Relaxed structures: CaMgPd2Si2

In CaMgPd2Si2, one Pd atom in 18 was replaced by Zn, Pt or Au. All runs used one cell of 54 atoms, in which the atoms and the lattice relaxed.

CaMgPd2Si2 (P-3m1), relaxed in PBEsol:
{"group": "P-3m1", "cell": {"a": 4.232, "c": 6.884}, "sites": [["Ca", "1a", 0, 0, 0], ["Mg", "1b", 0, 0, 0.5], ["Pd", "2d", "1/3", "2/3", 0.6782], ["Si", "2d", "1/3", "2/3", 0.2914]]}

CaMgPd2Si2 (P-3m1), relaxed in r2SCAN+D3(BJ)+SOC:
{"group": "P-3m1", "cell": {"a": 4.223, "c": 6.908}, "sites": [["Ca", "1a", 0, 0, 0], ["Mg", "1b", 0, 0, 0.5], ["Pd", "2d", "1/3", "2/3", 0.3218], ["Si", "2d", "1/3", "2/3", 0.7085]]}

CaMgPd2Si2 (P-3m1), relaxed in HSE06:
{"group": "P-3m1", "cell": {"a": 4.255, "c": 6.969}, "sites": [["Ca", "1a", 0, 0, 0], ["Mg", "1b", 0, 0, 0.5], ["Pd", "2d", "1/3", "2/3", 0.3239], ["Si", "2d", "1/3", "2/3", 0.704]]}

Zn substituting for Pd in CaMgPd2Si2 (P-3m1), 1 in 18, relaxed in r2SCAN:
{"group": "R3m", "cell": {"a": 12.749, "c": 20.903}, "sites": [["Ca", "9b", 0.1055, 0.5527, 0.5549], ["Ca", "9b", 0.1103, 0.5551, 0.8894], ["Ca", "9b", 0.1103, 0.2206, 0.5558], ["Mg", "9b", 0.11, 0.2201, 0.0554], ["Mg", "9b", 0.1105, 0.5552, 0.0561], ["Mg", "9b", 0.1111, 0.2222, 0.7226], ["Pd", "3a", 0, 0, 0.3312], ["Pd", "3a", 0, 0, 0.6649], ["Pd", "9b", 0.2205, 0.1103, 0.113], ["Pd", "9b", 0.2217, 0.4434, 0.1145], ["Pd", "9b", 0.2221, 0.111, 0.7819], ["Pd", "18c", 0.0006, 0.3348, 0.6638], ["Si", "3a", 0, 0, 0.1263], ["Si", "3a", 0, 0, 0.4575], ["Si", "3a", 0, 0, 0.7934], ["Si", "9b", 0.2212, 0.1106, 0.321], ["Si", "9b", 0.2213, 0.4426, 0.6521], ["Si", "9b", 0.2219, 0.4439, 0.3208], ["Si", "18c", 0.0005, 0.3334, 0.7913], ["Zn", "3a", 0, 0, 0.9838]]}

Zn substituting for Pd in CaMgPd2Si2 (P-3m1), 1 in 18, relaxed in PBEsol:
{"group": "R3m", "cell": {"a": 12.714, "c": 20.573}, "sites": [["Ca", "9b", 0.1051, 0.5525, 0.5549], ["Ca", "9b", 0.1101, 0.2202, 0.5558], ["Ca", "9b", 0.1102, 0.5551, 0.8894], ["Mg", "9b", 0.1097, 0.2194, 0.0552], ["Mg", "9b", 0.1106, 0.5553, 0.0562], ["Mg", "9b", 0.111, 0.222, 0.7228], ["Pd", "3a", 0, 0, 0.3303], ["Pd", "3a", 0, 0, 0.6645], ["Pd", "9b", 0.2205, 0.1102, 0.1134], ["Pd", "9b", 0.2217, 0.4433, 0.1151], ["Pd", "9b", 0.222, 0.111, 0.7824], ["Pd", "18c", 0.0006, 0.3347, 0.6635], ["Si", "3a", 0, 0, 0.1275], ["Si", "3a", 0, 0, 0.458], ["Si", "3a", 0, 0, 0.7949], ["Si", "9b", 0.2211, 0.4423, 0.6512], ["Si", "9b", 0.2213, 0.1106, 0.3203], ["Si", "9b", 0.2219, 0.4439, 0.3201], ["Si", "18c", 0.0005, 0.3335, 0.7921], ["Zn", "3a", 0, 0, 0.9812]]}

Zn substituting for Pd in CaMgPd2Si2 (P-3m1), 1 in 18, relaxed in HSE06:
{"group": "R3m", "cell": {"a": 12.778, "c": 20.873}, "sites": [["Ca", "9b", 0.1043, 0.5522, 0.5547], ["Ca", "9b", 0.1101, 0.2202, 0.5558], ["Ca", "9b", 0.1101, 0.5551, 0.8894], ["Mg", "9b", 0.1101, 0.2202, 0.0555], ["Mg", "9b", 0.1105, 0.5552, 0.0563], ["Mg", "9b", 0.111, 0.5555, 0.3893], ["Pd", "3a", 0, 0, 0.3313], ["Pd", "3a", 0, 0, 0.6654], ["Pd", "9b", 0.2202, 0.1101, 0.1127], ["Pd", "9b", 0.2215, 0.4431, 0.1145], ["Pd", "9b", 0.222, 0.111, 0.7817], ["Pd", "18c", 0.0005, 0.335, 0.664], ["Si", "3a", 0, 0, 0.1258], ["Si", "3a", 0, 0, 0.4568], ["Si", "3a", 0, 0, 0.793], ["Si", "9b", 0.2206, 0.1103, 0.3219], ["Si", "9b", 0.2207, 0.4414, 0.6523], ["Si", "9b", 0.2219, 0.4438, 0.3216], ["Si", "18c", 0.0002, 0.334, 0.4573], ["Zn", "3a", 0, 0, 0.9827]]}

Pt substituting for Pd in CaMgPd2Si2 (P-3m1), 1 in 18, relaxed in r2SCAN:
{"group": "R3m", "cell": {"a": 12.724, "c": 20.982}, "sites": [["Ca", "9b", 0.1106, 0.5553, 0.2223], ["Ca", "9b", 0.1107, 0.2213, 0.8889], ["Ca", "9b", 0.1109, 0.5554, 0.8888], ["Mg", "9b", 0.1109, 0.5555, 0.3891], ["Mg", "9b", 0.111, 0.222, 0.3886], ["Mg", "9b", 0.111, 0.222, 0.0558], ["Pd", "3a", 0, 0, 0.3292], ["Pd", "3a", 0, 0, 0.6628], ["Pd", "9b", 0.2217, 0.4434, 0.7827], ["Pd", "9b", 0.2219, 0.111, 0.4478], ["Pd", "9b", 0.2222, 0.4444, 0.4474], ["Pd", "18c", 0.0005, 0.3335, 0.6635], ["Pt", "3a", 0, 0, 0.9935], ["Si", "3a", 0, 0, 0.1226], ["Si", "3a", 0, 0, 0.4577], ["Si", "3a", 0, 0, 0.7906], ["Si", "9b", 0.2202, 0.1101, 0.9871], ["Si", "9b", 0.2219, 0.4439, 0.9866], ["Si", "9b", 0.2221, 0.111, 0.6533], ["Si", "18c", 0.0002, 0.333, 0.4578]]}

Pt substituting for Pd in CaMgPd2Si2 (P-3m1), 1 in 18, relaxed in PBEsol:
{"group": "R3m", "cell": {"a": 12.689, "c": 20.666}, "sites": [["Ca", "9b", 0.1107, 0.5553, 0.2223], ["Ca", "9b", 0.1107, 0.2215, 0.8889], ["Ca", "9b", 0.111, 0.5555, 0.8888], ["Mg", "9b", 0.111, 0.5555, 0.3891], ["Mg", "9b", 0.111, 0.222, 0.3887], ["Mg", "9b", 0.1111, 0.2222, 0.0558], ["Pd", "3a", 0, 0, 0.329], ["Pd", "3a", 0, 0, 0.6625], ["Pd", "9b", 0.2217, 0.4435, 0.7829], ["Pd", "9b", 0.2219, 0.111, 0.4482], ["Pd", "9b", 0.2222, 0.4444, 0.4478], ["Pd", "18c", 0.0004, 0.3334, 0.6631], ["Pt", "3a", 0, 0, 0.9931], ["Si", "3a", 0, 0, 0.123], ["Si", "3a", 0, 0, 0.4585], ["Si", "3a", 0, 0, 0.7916], ["Si", "9b", 0.2208, 0.1104, 0.9864], ["Si", "9b", 0.222, 0.444, 0.9858], ["Si", "9b", 0.2221, 0.111, 0.6525], ["Si", "18c", 0.0002, 0.333, 0.4587]]}

Pt substituting for Pd in CaMgPd2Si2 (P-3m1), 1 in 18, relaxed in HSE06:
{"group": "R3m", "cell": {"a": 12.755, "c": 20.932}, "sites": [["Ca", "9b", 0.1105, 0.5552, 0.2223], ["Ca", "9b", 0.1107, 0.2214, 0.8889], ["Ca", "9b", 0.1108, 0.5554, 0.8888], ["Mg", "9b", 0.1109, 0.5555, 0.3891], ["Mg", "9b", 0.111, 0.5555, 0.7226], ["Mg", "9b", 0.111, 0.222, 0.3886], ["Pd", "3a", 0, 0, 0.3294], ["Pd", "3a", 0, 0, 0.6629], ["Pd", "9b", 0.2216, 0.4433, 0.7823], ["Pd", "9b", 0.2217, 0.1109, 0.4475], ["Pd", "9b", 0.2222, 0.1111, 0.7804], ["Pd", "18c", 0.0005, 0.3334, 0.6639], ["Pt", "3a", 0, 0, 0.9942], ["Si", "3a", 0, 0, 0.1217], ["Si", "3a", 0, 0, 0.4567], ["Si", "3a", 0, 0, 0.7899], ["Si", "9b", 0.2196, 0.1098, 0.9879], ["Si", "9b", 0.2219, 0.4438, 0.9873], ["Si", "9b", 0.222, 0.111, 0.654], ["Si", "18c", 0.0002, 0.3329, 0.4571]]}

Au substituting for Pd in CaMgPd2Si2 (P-3m1), 1 in 18, relaxed in r2SCAN:
{"group": "R3m", "cell": {"a": 12.754, "c": 20.948}, "sites": [["Au", "3a", 0, 0, 0.9839], ["Ca", "9b", 0.1081, 0.5541, 0.5549], ["Ca", "9b", 0.1096, 0.5548, 0.8894], ["Ca", "9b", 0.1104, 0.2207, 0.5555], ["Mg", "9b", 0.1097, 0.2194, 0.0554], ["Mg", "9b", 0.1107, 0.2214, 0.7228], ["Mg", "9b", 0.111, 0.2219, 0.3893], ["Pd", "3a", 0, 0, 0.33], ["Pd", "3a", 0, 0, 0.6632], ["Pd", "9b", 0.2214, 0.1107, 0.1143], ["Pd", "9b", 0.2219, 0.4438, 0.1148], ["Pd", "9b", 0.2222, 0.4444, 0.4479], ["Pd", "18c", 0.0005, 0.3336, 0.9973], ["Si", "3a", 0, 0, 0.1279], ["Si", "3a", 0, 0, 0.4573], ["Si", "3a", 0, 0, 0.7917], ["Si", "9b", 0.2196, 0.4393, 0.6531], ["Si", "9b", 0.2221, 0.111, 0.6538], ["Si", "9b", 0.2222, 0.4444, 0.9874], ["Si", "18c", 0.0002, 0.3334, 0.791]]}

Au substituting for Pd in CaMgPd2Si2 (P-3m1), 1 in 18, relaxed in PBEsol:
{"group": "R3m", "cell": {"a": 12.712, "c": 20.648}, "sites": [["Au", "3a", 0, 0, 0.9836], ["Ca", "9b", 0.1078, 0.5539, 0.555], ["Ca", "9b", 0.1096, 0.5548, 0.8894], ["Ca", "9b", 0.1102, 0.2204, 0.5555], ["Mg", "9b", 0.1096, 0.2193, 0.0553], ["Mg", "9b", 0.1107, 0.2213, 0.7229], ["Mg", "9b", 0.111, 0.222, 0.3892], ["Pd", "3a", 0, 0, 0.3293], ["Pd", "3a", 0, 0, 0.6629], ["Pd", "9b", 0.2215, 0.1108, 0.1147], ["Pd", "9b", 0.2219, 0.4438, 0.1149], ["Pd", "9b", 0.2222, 0.4443, 0.4486], ["Pd", "18c", 0.0005, 0.3337, 0.9969], ["Si", "3a", 0, 0, 0.1286], ["Si", "3a", 0, 0, 0.4577], ["Si", "3a", 0, 0, 0.793], ["Si", "9b", 0.2195, 0.4391, 0.6523], ["Si", "9b", 0.2221, 0.111, 0.6533], ["Si", "9b", 0.2222, 0.1111, 0.3199], ["Si", "18c", 0, 0.3332, 0.1251]]}

Au substituting for Pd in CaMgPd2Si2 (P-3m1), 1 in 18, relaxed in r2SCAN+D3(BJ)+SOC:
{"group": "R3m", "cell": {"a": 12.682, "c": 20.718}, "sites": [["Au", "3a", 0, 0, 0.9841], ["Ca", "9b", 0.1084, 0.5542, 0.555], ["Ca", "9b", 0.1097, 0.5548, 0.8894], ["Ca", "9b", 0.1104, 0.2208, 0.5555], ["Mg", "9b", 0.1097, 0.2194, 0.0554], ["Mg", "9b", 0.1107, 0.2215, 0.7228], ["Mg", "9b", 0.111, 0.2219, 0.3892], ["Pd", "3a", 0, 0, 0.3292], ["Pd", "3a", 0, 0, 0.6627], ["Pd", "9b", 0.2216, 0.1108, 0.115], ["Pd", "9b", 0.2219, 0.4438, 0.115], ["Pd", "9b", 0.2222, 0.4443, 0.4485], ["Pd", "18c", 0.0005, 0.3335, 0.9968], ["Si", "3a", 0, 0, 0.1283], ["Si", "3a", 0, 0, 0.4578], ["Si", "3a", 0, 0, 0.7925], ["Si", "9b", 0.2199, 0.4398, 0.6525], ["Si", "9b", 0.2221, 0.111, 0.6532], ["Si", "9b", 0.2222, 0.4443, 0.9866], ["Si", "18c", 0, 0.3332, 0.125]]}

Au substituting for Pd in CaMgPd2Si2 (P-3m1), 1 in 18, relaxed in HSE06:
{"group": "R3m", "cell": {"a": 12.778, "c": 20.916}, "sites": [["Au", "3a", 0, 0, 0.9849], ["Ca", "9b", 0.1078, 0.5539, 0.5549], ["Ca", "9b", 0.1096, 0.5548, 0.8894], ["Ca", "9b", 0.1103, 0.2207, 0.5555], ["Mg", "9b", 0.1099, 0.2198, 0.0555], ["Mg", "9b", 0.1108, 0.2216, 0.7228], ["Mg", "9b", 0.111, 0.2219, 0.3893], ["Pd", "3a", 0, 0, 0.33], ["Pd", "3a", 0, 0, 0.6634], ["Pd", "9b", 0.2214, 0.1107, 0.1141], ["Pd", "9b", 0.2219, 0.4437, 0.1146], ["Pd", "9b", 0.2222, 0.4444, 0.4476], ["Pd", "18c", 0.0006, 0.3337, 0.9975], ["Si", "3a", 0, 0, 0.1268], ["Si", "3a", 0, 0, 0.4565], ["Si", "3a", 0, 0, 0.7911], ["Si", "9b", 0.2196, 0.4392, 0.6536], ["Si", "9b", 0.222, 0.111, 0.6546], ["Si", "9b", 0.2221, 0.111, 0.3215], ["Si", "18c", 0.0001, 0.3334, 0.7903]]}
